Relaxed structures: TiMoCN

In TiMoCN, one Mo atom in 9 was replaced by V, In or W. All runs used one cell of 36 atoms, in which the atoms and the lattice relaxed.

V substituting for Mo in TiMoCN (P3m1), 1 in 9, relaxed in r2SCAN (VASP):
{"group": "R3m", "cell": {"a": 8.897, "c": 16.181}, "sites": [["C", "9b", 0.1101, 0.2201, 0.5309], ["C", "9b", 0.1106, 0.2211, 0.8624], ["C", "9b", 0.1106, 0.2213, 0.1896], ["Mo", "3a", 0, 0, 0.4453], ["Mo", "3a", 0, 0, 0.7803], ["Mo", "18c", 0.0139, 0.3343, 0.4466], ["N", "9b", 0.2198, 0.1099, 0.3555], ["N", "9b", 0.2218, 0.4435, 0.6934], ["N", "9b", 0.2218, 0.1109, 0.6889], ["Ti", "3a", 0, 0, 0.2739], ["Ti", "3a", 0, 0, 0.612], ["Ti", "3a", 0, 0, 0.9541], ["Ti", "18c", 0.0008, 0.3362, 0.6125], ["V", "3a", 0, 0, 0.1179]]}

V substituting for Mo in TiMoCN (P3m1), 1 in 9, relaxed in PBEsol (Quantum ESPRESSO):
{"group": "R3m", "cell": {"a": 8.751, "c": 16.238}, "sites": [["C", "9b", 0.1104, 0.2208, 0.8622], ["C", "9b", 0.1105, 0.2209, 0.1912], ["C", "9b", 0.1106, 0.2211, 0.5292], ["Mo", "3a", 0, 0, 0.4444], ["Mo", "3a", 0, 0, 0.7797], ["Mo", "18c", 0.0059, 0.3336, 0.4457], ["N", "9b", 0.2205, 0.1102, 0.3571], ["N", "9b", 0.221, 0.1105, 0.0284], ["N", "9b", 0.2216, 0.1108, 0.6907], ["Ti", "3a", 0, 0, 0.2747], ["Ti", "3a", 0, 0, 0.6124], ["Ti", "3a", 0, 0, 0.9507], ["Ti", "18c", 0.0003, 0.3348, 0.6124], ["V", "3a", 0, 0, 0.1134]]}

In substituting for Mo in TiMoCN (P3m1), 1 in 9, relaxed in r2SCAN (VASP):
{"group": "R3m", "cell": {"a": 8.959, "c": 16.344}, "sites": [["C", "9b", 0.0926, 0.5463, 0.5295], ["C", "9b", 0.1074, 0.5537, 0.1931], ["C", "9b", 0.1087, 0.2174, 0.1986], ["In", "3a", 0, 0, 0.7798], ["Mo", "3a", 0, 0, 0.1121], ["Mo", "3a", 0, 0, 0.4462], ["Mo", "18c", 0.0011, 0.3558, 0.7811], ["N", "9b", 0.2193, 0.4386, 0.3528], ["N", "9b", 0.2196, 0.1098, 0.0236], ["N", "9b", 0.2213, 0.1107, 0.3563], ["Ti", "3a", 0, 0, 0.2788], ["Ti", "3a", 0, 0, 0.6157], ["Ti", "3a", 0, 0, 0.9416], ["Ti", "18c", 0.0029, 0.3338, 0.6129]]}

In substituting for Mo in TiMoCN (P3m1), 1 in 9, relaxed in PBEsol (Quantum ESPRESSO):
{"group": "R3m", "cell": {"a": 8.826, "c": 16.356}, "sites": [["C", "9b", 0.0909, 0.5454, 0.8621], ["C", "9b", 0.109, 0.218, 0.5308], ["C", "9b", 0.1096, 0.5548, 0.5269], ["In", "3a", 0, 0, 0.1137], ["Mo", "3a", 0, 0, 0.4445], ["Mo", "3a", 0, 0, 0.7786], ["Mo", "18c", 0.0007, 0.3521, 0.1134], ["N", "9b", 0.2177, 0.4354, 0.6886], ["N", "9b", 0.2192, 0.1096, 0.3576], ["N", "9b", 0.221, 0.1105, 0.6903], ["Ti", "3a", 0, 0, 0.2756], ["Ti", "3a", 0, 0, 0.6122], ["Ti", "3a", 0, 0, 0.9496], ["Ti", "18c", 0.0024, 0.3335, 0.9461]]}

W substituting for Mo in TiMoCN (P3m1), 1 in 9, relaxed in r2SCAN (VASP):
{"group": "R3m", "cell": {"a": 8.901, "c": 16.303}, "sites": [["C", "9b", 0.1098, 0.2196, 0.1976], ["C", "9b", 0.1098, 0.5549, 0.5237], ["C", "9b", 0.1111, 0.2221, 0.5287], ["Mo", "3a", 0, 0, 0.1127], ["Mo", "3a", 0, 0, 0.4462], ["Mo", "18c", 0.0177, 0.3354, 0.1131], ["N", "9b", 0.2209, 0.1104, 0.0225], ["N", "9b", 0.2211, 0.4423, 0.3588], ["N", "9b", 0.2215, 0.1108, 0.3557], ["Ti", "3a", 0, 0, 0.2782], ["Ti", "3a", 0, 0, 0.618], ["Ti", "3a", 0, 0, 0.9444], ["Ti", "18c", 0.0013, 0.3366, 0.2792], ["W", "3a", 0, 0, 0.786]]}

W substituting for Mo in TiMoCN (P3m1), 1 in 9, relaxed in PBEsol (Quantum ESPRESSO):
{"group": "R3m", "cell": {"a": 8.732, "c": 16.396}, "sites": [["C", "9b", 0.1108, 0.2217, 0.5284], ["C", "9b", 0.1111, 0.5555, 0.5282], ["C", "9b", 0.1111, 0.5556, 0.8608], ["Mo", "3a", 0, 0, 0.4456], ["Mo", "3a", 0, 0, 0.779], ["Mo", "18c", 0.0026, 0.3335, 0.4457], ["N", "9b", 0.2211, 0.1105, 0.0256], ["N", "9b", 0.2219, 0.111, 0.3577], ["N", "9b", 0.2221, 0.1111, 0.6914], ["Ti", "3a", 0, 0, 0.2789], ["Ti", "3a", 0, 0, 0.6124], ["Ti", "3a", 0, 0, 0.9458], ["Ti", "18c", 0.0001, 0.3339, 0.6125], ["W", "3a", 0, 0, 0.113]]}
